Relaxed structures: TaMoS3Te

One point defect at a time was put into TaMoS3Te: S vacancy (site 6 of 6); Ta vacancy (4-fold site). The perfect cell has 24 atoms. Its lattice was held, and the atoms relaxed.

TaMoS3Te (Pm), relaxed in r2SCAN+rVV10:
{"group": "Pm", "cell": {"a": 5.788, "b": 3.293, "c": 13.22, "beta": 92.38}, "sites": [["Mo", "1a", 0.6867, 0, 0.7312], ["Mo", "1b", 0.2019, 0.5, 0.7307], ["S", "1a", 0.3503, 0, 0.6147], ["S", "1a", 0.3723, 0, 0.8449], ["S", "1a", 0.647, 0, 0.3811], ["S", "1b", 0.1276, 0.5, 0.1512], ["S", "1b", 0.153, 0.5, 0.3912], ["S", "1b", 0.8516, 0.5, 0.6209], ["Ta", "1a", 0.2905, 0, 0.2697], ["Ta", "1b", 0.8227, 0.5, 0.2726], ["Te", "1a", 0.6185, 0, 0.1166], ["Te", "1b", 0.878, 0.5, 0.8752]]}

A neutral S vacancy (site 6 of 6) in TaMoS3Te (Pm), 24-atom cell, relaxed in r2SCAN+D3(BJ):
23
Lattice="0 6.5705 0 -5.7749 3.2853 -0.1166 0.2816 3.2853 13.1374" pbc="T T T"
Te -3.504 4.917 1.444
Te -3.504 8.224 1.444
S -0.653 3.285 2.013
Ta -1.529 5.012 3.506
Ta -4.561 6.571 3.489
Ta -1.529 8.129 3.506
Ta -4.737 9.856 3.507
S -3.562 4.894 4.924
S -3.562 8.247 4.924
S -0.747 3.285 5.078
S -0.727 6.571 5.212
S -1.896 4.928 8.022
S -4.788 6.571 8.046
S -1.896 8.213 8.022
S -4.785 9.856 8.047
Mo -3.807 4.929 9.523
Mo -3.807 8.212 9.523
Mo -1.005 3.285 9.568
Mo -1.003 6.571 9.568
S -1.956 4.929 11.056
S -1.956 8.212 11.056
Te -4.877 6.571 11.408
Te -4.869 9.856 11.404

A neutral S vacancy (site 6 of 6) in TaMoS3Te (Pm), 24-atom cell, relaxed in rVV10:
23
Lattice="0 6.6676 0 -5.8517 3.3338 -0.1366 0.3289 3.3338 13.2296" pbc="T T T"
Te -3.52 4.99 1.417
Te -3.52 8.345 1.417
S -0.633 3.334 2.006
Ta -1.524 5.082 3.518
Ta -4.601 6.668 3.494
Ta -1.524 8.253 3.518
Ta -4.778 10.001 3.513
S -3.589 4.967 4.949
S -3.589 8.368 4.949
S -0.738 3.334 5.121
S -0.722 6.668 5.255
S -1.894 5.001 8.062
S -4.825 6.668 8.079
S -1.894 8.334 8.062
S -4.822 10.001 8.08
Mo -0.997 3.334 9.633
Mo -3.836 5.002 9.579
Mo -0.995 6.668 9.634
Mo -3.836 8.333 9.579
S -1.965 5.001 11.141
S -1.965 8.334 11.141
Te -4.927 6.668 11.501
Te -4.919 10.001 11.497

A neutral S vacancy (site 6 of 6) in TaMoS3Te (Pm), 24-atom cell, relaxed in r2SCAN+rVV10:
23
Lattice="0 6.5868 0 -5.7869 3.2934 -0.117 0.2815 3.2934 13.2165" pbc="T T T"
Te -3.513 4.929 1.467
Te -3.513 8.245 1.467
S -0.655 3.293 2.035
Ta -1.533 5.022 3.528
Ta -4.572 6.587 3.511
Ta -1.533 8.151 3.528
Ta -4.748 9.88 3.529
S -3.571 4.907 4.945
S -3.571 8.267 4.945
S -0.75 3.293 5.101
S -0.731 6.587 5.233
S -1.898 4.941 8.079
S -4.798 6.587 8.103
S -1.898 8.233 8.079
S -4.795 9.88 8.104
Mo -1.007 3.293 9.626
Mo -3.813 4.941 9.58
Mo -1.005 6.587 9.627
Mo -3.813 8.232 9.58
S -1.96 4.941 11.115
S -1.96 8.233 11.115
Te -4.884 6.587 11.464
Te -4.877 9.88 11.461

A neutral Ta vacancy (4-fold site) in TaMoS3Te (Pm), 24-atom cell, relaxed in r2SCAN+D3(BJ):
23
Lattice="0 6.5705 0 -5.7749 3.2853 -0.1166 0.2816 3.2853 13.1374" pbc="T T T"
Te -3.55 4.998 1.432
Te -3.55 8.143 1.432
S -1.01 3.285 1.831
S -0.66 6.571 2.123
Ta -1.695 4.848 3.599
Ta -1.695 8.293 3.599
Ta -4.474 9.856 3.581
S -3.642 4.991 4.928
S -3.642 8.15 4.928
S -0.684 3.285 5.031
S -0.715 6.571 5.135
S -1.837 4.931 8.013
S -4.731 6.571 8.039
S -1.837 8.21 8.013
S -4.733 9.856 8.04
Mo -3.748 4.929 9.512
Mo -3.748 8.212 9.512
Mo -0.949 3.285 9.557
Mo -0.948 6.571 9.563
S -1.901 4.927 11.05
S -1.901 8.214 11.05
Te -4.815 6.571 11.396
Te -4.812 9.856 11.394

A neutral Ta vacancy (4-fold site) in TaMoS3Te (Pm), 24-atom cell, relaxed in rVV10:
23
Lattice="0 6.6676 0 -5.8517 3.3338 -0.1366 0.3289 3.3338 13.2296" pbc="T T T"
Te -3.565 5.051 1.402
Te -3.565 8.284 1.402
S -0.943 3.334 1.849
S -0.642 6.668 2.131
Ta -1.683 4.916 3.625
Ta -1.683 8.419 3.625
Ta -4.507 10.001 3.595
S -3.671 5.073 4.949
S -3.671 8.262 4.949
S -0.679 3.334 5.094
S -0.702 6.668 5.184
S -1.842 5.004 8.047
S -1.842 8.331 8.047
S -4.774 6.668 8.067
S -4.777 10.001 8.069
Mo -0.947 3.334 9.615
Mo -3.783 5.001 9.562
Mo -0.947 6.668 9.624
Mo -3.783 8.334 9.562
S -1.916 4.999 11.129
S -1.916 8.336 11.129
Te -4.873 6.668 11.482
Te -4.868 10.001 11.481

A neutral Ta vacancy (4-fold site) in TaMoS3Te (Pm), 24-atom cell, relaxed in r2SCAN+rVV10:
23
Lattice="0 6.5868 0 -5.7869 3.2934 -0.117 0.2815 3.2934 13.2165" pbc="T T T"
Te -3.556 5.007 1.452
Te -3.556 8.167 1.452
S -1.007 3.293 1.856
S -0.662 6.587 2.144
Ta -1.697 4.86 3.621
Ta -1.697 8.314 3.621
Ta -4.484 9.88 3.601
S -3.649 5.002 4.948
S -3.649 8.172 4.948
S -0.691 3.293 5.057
S -0.716 6.587 5.158
S -1.842 4.943 8.069
S -4.743 6.587 8.096
S -1.842 8.231 8.069
S -4.744 9.88 8.097
Mo -0.952 3.293 9.616
Mo -3.757 4.941 9.569
Mo -0.952 6.587 9.621
Mo -3.757 8.233 9.569
S -1.907 4.939 11.108
S -1.907 8.235 11.108
Te -4.826 6.587 11.453
Te -4.822 9.88 11.451
